Relaxed structures: MgCd4Se5

Films of MgCd4Se5 with (010) faces were cut to different thicknesses. Each has the bulk's composition, and bare surfaces. Indices refer to the conventional cell of the ordered crystal (Cm). On the cubic axes of the simpler crystal in which Mg and Cd aren't told apart, (010) is of the type {110}. The in-plane lattice was held at the bulk's, and all atoms relaxed.

MgCd4Se5 (Cm), relaxed in PBEsol:
{"group": "Cm", "cell": {"a": 14.19, "b": 4.286, "c": 10.476, "beta": 119.58}, "sites": [["Cd", "2a", 0.001, 0, 0.0011], ["Cd", "2a", 0.0981, 0.5, 0.3985], ["Cd", "2a", 0.2014, 0, 0.8031], ["Cd", "2a", 0.3989, 0, 0.5966], ["Mg", "2a", 0.301, 0.5, 0.2013], ["Se", "2a", 0.1042, 0.5, 0.1512], ["Se", "2a", 0.1989, 0, 0.5505], ["Se", "2a", 0.3015, 0.5, 0.9561], ["Se", "2a", 0.3957, 0, 0.3429], ["Se", "2a", 0.4993, 0.5, 0.7487]]}

MgCd4Se5 (Cm), relaxed in r2SCAN:
{"group": "Cm", "cell": {"a": 14.291, "b": 4.314, "c": 10.553, "beta": 119.55}, "sites": [["Cd", "2a", 0.0014, 0, 0.0014], ["Cd", "2a", 0.0976, 0.5, 0.3981], ["Cd", "2a", 0.2017, 0, 0.8039], ["Cd", "2a", 0.3986, 0, 0.5956], ["Mg", "2a", 0.301, 0.5, 0.2013], ["Se", "2a", 0.1055, 0.5, 0.1517], ["Se", "2a", 0.1987, 0, 0.5507], ["Se", "2a", 0.302, 0.5, 0.9579], ["Se", "2a", 0.3945, 0, 0.341], ["Se", "2a", 0.4991, 0.5, 0.7484]]}

The (010) surface of MgCd4Se5 (Cm), 4.3 Å film, relaxed in HSE06:
20
Lattice="12.9378 -0.0028 0 -2.8654 10.1743 0 0 0 15.1433" pbc="T T F"
Se 11.24 0.557 6.309
Se 5.54 2.626 6.256
Se 6.965 6.732 6.312
Se 1.224 8.725 6.265
Se -0.156 4.629 6.352
Cd 3.795 0.949 7.206
Cd 5.237 5.019 7.218
Mg 6.715 9.069 7.223
Cd 11.007 2.968 7.251
Cd -0.489 7.039 7.252
Cd 7.412 1.95 7.891
Mg 1.679 3.983 7.92
Cd 8.831 6.035 7.937
Cd 3.105 8.056 7.892
Cd -2.664 10.108 7.925
Se 1.929 1.646 8.831
Se 3.338 5.646 8.835
Se 4.88 9.715 8.791
Se 9.126 3.637 8.878
Se 10.576 7.712 8.887

The (010) surface of MgCd4Se5 (Cm), 4.3 Å film, relaxed in PBEsol:
20
Lattice="12.8194 0 0 -2.8371 10.0844 0 0 0 15.1433" pbc="T T F"
Se 11.146 0.565 6.279
Se 5.475 2.606 6.261
Se -0.161 4.596 6.328
Se 6.9 6.66 6.284
Se 1.216 8.648 6.263
Cd 3.761 0.933 7.24
Cd 5.192 4.981 7.246
Mg 6.669 8.988 7.245
Cd 10.91 2.947 7.257
Cd -0.486 6.978 7.265
Cd 7.342 1.935 7.878
Mg 1.678 3.945 7.898
Cd 8.752 5.975 7.903
Cd 3.082 7.989 7.886
Cd -2.636 10.023 7.897
Se 4.83 9.638 8.815
Se 1.908 1.618 8.86
Se 9.044 3.606 8.881
Se 3.318 5.608 8.865
Se 10.466 7.648 8.883

The (010) surface of MgCd4Se5 (Cm), 4.3 Å film, relaxed in r2SCAN:
20
Lattice="12.9174 -0.0032 0 -2.8613 10.1586 0 0 0 15.1433" pbc="T T F"
Se 11.218 0.559 6.294
Se 5.524 2.626 6.251
Se 6.95 6.72 6.302
Se 1.217 8.713 6.255
Se -0.157 4.623 6.355
Cd 3.795 0.943 7.224
Cd 5.235 5.012 7.239
Mg 6.71 9.053 7.224
Cd 10.99 2.96 7.263
Cd -0.487 7.029 7.265
Cd 7.402 1.948 7.878
Mg 1.682 3.975 7.919
Cd 8.823 6.021 7.919
Cd 3.101 8.041 7.88
Cd -2.655 10.093 7.904
Se 1.922 1.642 8.841
Se 3.328 5.64 8.849
Se 4.871 9.7 8.788
Se 9.107 3.632 8.888
Se 10.552 7.704 8.892

The (010) surface of MgCd4Se5 (Cm), 6.4 Å film, relaxed in HSE06:
30
Lattice="12.9378 -0.0028 0 -2.8654 10.1743 0 0 0 17.2865" pbc="T T F"
Se 11.41 0.474 6.337
Se 5.742 2.547 6.323
Se 7.141 6.697 6.337
Se 1.455 8.66 6.32
Se 0.053 4.541 6.401
Cd 3.79 0.95 6.882
Cd 11.008 2.962 6.891
Cd 5.255 5.024 6.871
Cd -0.459 7.019 6.887
Mg 6.639 9.101 6.862
Cd 12.672 0.06 8.643
Se 1.958 1.604 8.643
Cd 6.978 2.106 8.643
Se 9.171 3.651 8.643
Mg 1.277 4.114 8.643
Se 3.402 5.618 8.643
Cd 8.39 6.231 8.643
Se 10.645 7.687 8.643
Cd 2.684 8.213 8.643
Se 4.93 9.705 8.643
Cd 3.79 0.95 10.404
Cd 11.008 2.962 10.395
Cd 5.255 5.024 10.415
Cd -0.459 7.019 10.4
Mg 6.639 9.101 10.425
Se 0.053 4.541 10.885
Se 7.141 6.697 10.949
Se 11.41 0.474 10.95
Se 5.742 2.547 10.964
Se 1.455 8.66 10.966

The (010) surface of MgCd4Se5 (Cm), 6.4 Å film, relaxed in PBEsol:
30
Lattice="12.8194 0 0 -2.8371 10.0844 0 0 0 17.2865" pbc="T T F"
Se 11.328 0.482 6.329
Se 5.697 2.517 6.324
Se 7.101 6.62 6.328
Se 1.452 8.578 6.322
Se 0.05 4.506 6.392
Cd 3.771 0.932 6.938
Cd 10.916 2.939 6.947
Cd 5.231 4.971 6.924
Cd -0.444 6.958 6.944
Mg 6.585 9.02 6.881
Cd 12.521 0.074 8.643
Se 1.919 1.582 8.643
Cd 6.886 2.093 8.643
Se 9.06 3.628 8.643
Mg 1.247 4.088 8.643
Se 3.369 5.586 8.643
Cd 8.286 6.188 8.643
Se 10.521 7.634 8.643
Cd 2.636 8.154 8.643
Se 4.863 9.629 8.643
Cd 3.771 0.932 10.349
Cd 10.916 2.939 10.339
Cd -0.444 6.958 10.342
Cd 5.231 4.971 10.363
Mg 6.585 9.02 10.405
Se 0.05 4.506 10.895
Se 11.328 0.482 10.958
Se 5.697 2.517 10.963
Se 7.101 6.62 10.959
Se 1.452 8.578 10.965

The (010) surface of MgCd4Se5 (Cm), 6.4 Å film, relaxed in r2SCAN:
30
Lattice="12.9174 -0.0032 0 -2.8613 10.1586 0 0 0 17.2865" pbc="T T F"
Se 11.388 0.477 6.329
Se 5.737 2.537 6.316
Se 7.133 6.689 6.328
Se 1.461 8.643 6.314
Se 0.058 4.532 6.405
Cd 3.793 0.941 6.906
Cd 10.994 2.959 6.916
Cd 5.262 5.01 6.892
Cd -0.449 7.006 6.912
Mg 6.621 9.089 6.855
Cd 12.629 0.066 8.643
Se 1.943 1.597 8.643
Cd 6.953 2.101 8.643
Se 9.139 3.655 8.643
Mg 1.28 4.105 8.643
Se 3.394 5.612 8.643
Cd 8.36 6.232 8.643
Se 10.617 7.682 8.643
Cd 2.672 8.206 8.643
Se 4.922 9.69 8.643
Cd 3.793 0.941 10.381
Cd 10.994 2.959 10.37
Cd 5.262 5.01 10.394
Cd -0.449 7.006 10.374
Mg 6.621 9.089 10.431
Se 0.058 4.532 10.881
Se 11.388 0.477 10.958
Se 5.737 2.537 10.97
Se 7.133 6.689 10.959
Se 1.461 8.643 10.972

The (010) surface of MgCd4Se5 (Cm), 8.6 Å film, relaxed in HSE06:
40
Lattice="12.9378 -0.0028 0 -2.8654 10.1743 0 0 0 19.4298" pbc="T T F"
Se 11.399 0.479 6.28
Se 5.73 2.551 6.27
Se 0.045 4.554 6.345
Se 7.11 6.69 6.286
Se 1.432 8.674 6.273
Cd 3.843 0.939 7.01
Cd 11.071 2.943 6.996
Cd 5.29 4.996 6.999
Cd -0.411 7.009 7.005
Mg 6.721 9.068 7.012
Cd 12.807 0.041 8.446
Cd 8.497 6.164 8.442
Cd 7.088 2.057 8.458
Mg 1.332 4.103 8.497
Cd 2.784 8.178 8.466
Se 2.014 1.614 8.729
Se 9.236 3.617 8.721
Se 3.436 5.598 8.729
Se 10.684 7.668 8.722
Se 4.985 9.679 8.748
Se 11.338 0.51 10.7
Se 5.648 2.583 10.708
Se -0.051 4.593 10.682
Se 7.05 6.7 10.701
Se 1.334 8.706 10.709
Mg 6.368 9.189 10.933
Cd 3.461 1.079 10.988
Cd 10.686 3.089 10.964
Cd 4.905 5.13 10.984
Cd -0.814 7.146 10.972
Cd 7.491 1.92 12.424
Mg 1.685 3.982 12.418
Cd 8.88 6.025 12.42
Cd 3.17 8.031 12.433
Cd -2.612 10.085 12.431
Se 2.074 1.604 13.144
Se 3.497 5.567 13.149
Se 5.081 9.64 13.085
Se 9.334 3.586 13.157
Se 10.766 7.637 13.16

The (010) surface of MgCd4Se5 (Cm), 8.6 Å film, relaxed in PBEsol:
40
Lattice="12.8194 0 0 -2.8371 10.0844 0 0 0 19.4298" pbc="T T F"
Se 11.315 0.484 6.28
Se 5.676 2.529 6.283
Se 0.03 4.523 6.328
Se 7.058 6.617 6.283
Se 1.423 8.595 6.285
Cd 3.831 0.919 7.083
Cd 10.984 2.914 7.058
Cd 5.267 4.947 7.07
Cd -0.394 6.945 7.071
Mg 6.686 8.982 7.077
Cd 12.685 0.053 8.444
Cd 8.415 6.108 8.435
Cd 7.005 2.045 8.464
Mg 1.307 4.074 8.479
Cd 2.747 8.112 8.473
Se 9.138 3.585 8.74
Se 10.572 7.61 8.743
Se 1.992 1.596 8.761
Se 3.405 5.561 8.757
Se 4.918 9.604 8.778
Se 11.233 0.518 10.673
Se 5.581 2.568 10.687
Se -0.073 4.562 10.651
Se 6.983 6.638 10.669
Se 1.31 8.627 10.689
Cd 3.424 1.066 10.994
Cd 10.575 3.069 10.957
Cd 4.857 5.095 10.986
Cd -0.823 7.087 10.966
Mg 6.298 9.116 10.95
Cd 8.822 5.962 12.346
Cd 7.434 1.903 12.359
Mg 1.694 3.94 12.353
Cd 3.156 7.956 12.371
Cd -2.561 9.99 12.359
Se 2.067 1.574 13.147
Se 9.251 3.553 13.145
Se 10.667 7.571 13.147
Se 5.021 9.565 13.102
Se 3.487 5.526 13.15

The (010) surface of MgCd4Se5 (Cm), 8.6 Å film, relaxed in r2SCAN:
40
Lattice="12.9174 -0.0032 0 -2.8613 10.1586 0 0 0 19.4298" pbc="T T F"
Se 11.379 0.481 6.27
Se 5.724 2.545 6.265
Se 7.097 6.679 6.276
Se 1.433 8.66 6.264
Se 0.047 4.547 6.352
Cd 3.853 0.93 7.041
Cd 11.062 2.934 7.028
Cd 5.297 4.982 7.031
Cd -0.398 6.997 7.037
Mg 6.71 9.054 7.008
Cd 12.778 0.046 8.438
Cd 8.474 6.157 8.436
Cd 7.068 2.053 8.458
Mg 1.33 4.097 8.501
Cd 2.776 8.17 8.461
Se 2.005 1.611 8.737
Se 9.212 3.614 8.733
Se 3.426 5.593 8.739
Se 10.658 7.659 8.73
Se 4.978 9.663 8.749
Se 11.316 0.512 10.691
Se 5.63 2.582 10.7
Se -0.05 4.586 10.681
Se 7.033 6.689 10.693
Se 1.323 8.695 10.696
Mg 6.358 9.174 10.928
Cd 3.446 1.079 10.994
Cd 10.665 3.089 10.969
Cd 4.889 5.127 10.992
Cd -0.821 7.134 10.972
Cd 7.492 1.916 12.393
Mg 1.682 3.976 12.421
Cd 8.881 6.008 12.388
Cd 3.172 8.015 12.402
Cd -2.593 10.063 12.399
Se 5.075 9.625 13.078
Se 2.069 1.601 13.154
Se 9.322 3.579 13.165
Se 3.489 5.562 13.16
Se 10.752 7.623 13.164
